Relaxed structures: RuO2

Biaxial strain was applied to RuO2 in the (001) plane. Positive strain is tensile. The atoms and the rest of the lattice relaxed, so that the only stress is the imposed one.

RuO2 (P42/mnm), -0.75% biaxial strain in the (001) plane, relaxed in r2SCAN (our DFT code):
{"group": "P4_2/mnm", "cell": {"a": 4.447, "c": 3.123}, "sites": [["O", "4f", 0.1939, 0.8061, 0.5], ["Ru", "2a", 0, 0, 0]]}

RuO2 (P42/mnm), -0.75% biaxial strain in the (001) plane, relaxed in PBEsol (our DFT code):
{"group": "P4_2/mnm", "cell": {"a": 4.433, "c": 3.108}, "sites": [["O", "4f", 0.1931, 0.8069, 0.5], ["Ru", "2a", 0, 0, 0]]}

RuO2 (P42/mnm), -0.75% biaxial strain in the (001) plane, relaxed in r2SCAN+SOC (our DFT code):
{"group": "P4_2/mnm", "cell": {"a": 4.448, "c": 3.123}, "sites": [["O", "4f", 0.1939, 0.8061, 0.5], ["Ru", "2a", 0, 0, 0]]}

RuO2 (P42/mnm), -0.75% biaxial strain in the (001) plane, relaxed in mBEEF (VASP):
{"group": "P4_2/mnm", "cell": {"a": 4.451, "c": 3.11}, "sites": [["O", "4f", 0.1948, 0.8052, 0.5], ["Ru", "2a", 0, 0, 0]]}

RuO2 (P42/mnm), -0.75% biaxial strain in the (001) plane, relaxed in HSE06 (our DFT code):
{"group": "P4_2/mnm", "cell": {"a": 4.414, "c": 3.113}, "sites": [["O", "4f", 0.1955, 0.8045, 0.5], ["Ru", "2a", 0, 0, 0]]}

RuO2 (P42/mnm), -1.5% biaxial strain in the (001) plane, relaxed in r2SCAN (our DFT code):
{"group": "P4_2/mnm", "cell": {"a": 4.413, "c": 3.14}, "sites": [["O", "4f", 0.1932, 0.8068, 0.5], ["Ru", "2a", 0, 0, 0]]}

RuO2 (P42/mnm), -1.5% biaxial strain in the (001) plane, relaxed in r2SCAN+SOC (our DFT code):
{"group": "P4_2/mnm", "cell": {"a": 4.414, "c": 3.14}, "sites": [["O", "4f", 0.1931, 0.8069, 0.5], ["Ru", "2a", 0, 0, 0]]}

RuO2 (P42/mnm), -1.5% biaxial strain in the (001) plane, relaxed in mBEEF (VASP):
{"group": "P4_2/mnm", "cell": {"a": 4.417, "c": 3.126}, "sites": [["O", "4f", 0.1941, 0.8059, 0.5], ["Ru", "2a", 0, 0, 0]]}

RuO2 (P42/mnm), -1.5% biaxial strain in the (001) plane, relaxed in HSE06 (our DFT code):
{"group": "P4_2/mnm", "cell": {"a": 4.38, "c": 3.129}, "sites": [["O", "4f", 0.1947, 0.8053, 0.5], ["Ru", "2a", 0, 0, 0]]}

RuO2 (P42/mnm), -2.25% biaxial strain in the (001) plane, relaxed in r2SCAN (our DFT code):
{"group": "P4_2/mnm", "cell": {"a": 4.38, "c": 3.157}, "sites": [["O", "4f", 0.1924, 0.8076, 0.5], ["Ru", "2a", 0, 0, 0]]}

RuO2 (P42/mnm), -2.25% biaxial strain in the (001) plane, relaxed in PBEsol (our DFT code):
{"group": "P4_2/mnm", "cell": {"a": 4.366, "c": 3.142}, "sites": [["O", "4f", 0.1915, 0.8085, 0.5], ["Ru", "2a", 0, 0, 0]]}

RuO2 (P42/mnm), -2.25% biaxial strain in the (001) plane, relaxed in LDA (VASP):
{"group": "P4_2/mnm", "cell": {"a": 4.333, "c": 3.131}, "sites": [["O", "4f", 0.191, 0.809, 0.5], ["Ru", "2a", 0, 0, 0]]}

RuO2 (P42/mnm), -2.25% biaxial strain in the (001) plane, relaxed in r2SCAN+SOC (our DFT code):
{"group": "P4_2/mnm", "cell": {"a": 4.381, "c": 3.157}, "sites": [["O", "4f", 0.1924, 0.8076, 0.5], ["Ru", "2a", 0, 0, 0]]}

RuO2 (P42/mnm), -2.25% biaxial strain in the (001) plane, relaxed in mBEEF (VASP):
{"group": "P4_2/mnm", "cell": {"a": 4.383, "c": 3.142}, "sites": [["O", "4f", 0.1934, 0.8066, 0.5], ["Ru", "2a", 0, 0, 0]]}

RuO2 (P42/mnm), -2.25% biaxial strain in the (001) plane, relaxed in HSE06 (our DFT code):
{"group": "P4_2/mnm", "cell": {"a": 4.347, "c": 3.145}, "sites": [["O", "4f", 0.1939, 0.8061, 0.5], ["Ru", "2a", 0, 0, 0]]}

RuO2 (P42/mnm), -2.25% biaxial strain in the (001) plane, relaxed in HISS (our DFT code):
{"group": "P4_2/mnm", "cell": {"a": 4.33, "c": 3.158}, "sites": [["O", "4f", 0.1969, 0.8031, 0.5], ["Ru", "2a", 0, 0, 0]]}

RuO2 (P42/mnm), -2.25% biaxial strain in the (001) plane, other dimensions held, relaxed in r2SCAN (our DFT code):
{"group": "P4_2/mnm", "cell": {"a": 4.38, "c": 3.106}, "sites": [["O", "4f", 0.1934, 0.8066, 0.5], ["Ru", "2a", 0, 0, 0]]}

RuO2 (P42/mnm), -2.25% biaxial strain in the (001) plane, other dimensions held, relaxed in PBEsol (our DFT code):
{"group": "P4_2/mnm", "cell": {"a": 4.366, "c": 3.091}, "sites": [["O", "4f", 0.1926, 0.8074, 0.5], ["Ru", "2a", 0, 0, 0]]}

RuO2 (P42/mnm), -2.25% biaxial strain in the (001) plane, other dimensions held, relaxed in r2SCAN+SOC (our DFT code):
{"group": "P4_2/mnm", "cell": {"a": 4.381, "c": 3.106}, "sites": [["O", "4f", 0.1933, 0.8067, 0.5], ["Ru", "2a", 0, 0, 0]]}

RuO2 (P42/mnm), -2.25% biaxial strain in the (001) plane, other dimensions held, relaxed in mBEEF (VASP):
{"group": "P4_2/mnm", "cell": {"a": 4.383, "c": 3.093}, "sites": [["O", "4f", 0.1942, 0.8058, 0.5], ["Ru", "2a", 0, 0, 0]]}

RuO2 (P42/mnm), -2.25% biaxial strain in the (001) plane, other dimensions held, relaxed in HSE06 (our DFT code):
{"group": "P4_2/mnm", "cell": {"a": 4.347, "c": 3.096}, "sites": [["O", "4f", 0.1945, 0.8055, 0.5], ["Ru", "2a", 0, 0, 0]]}
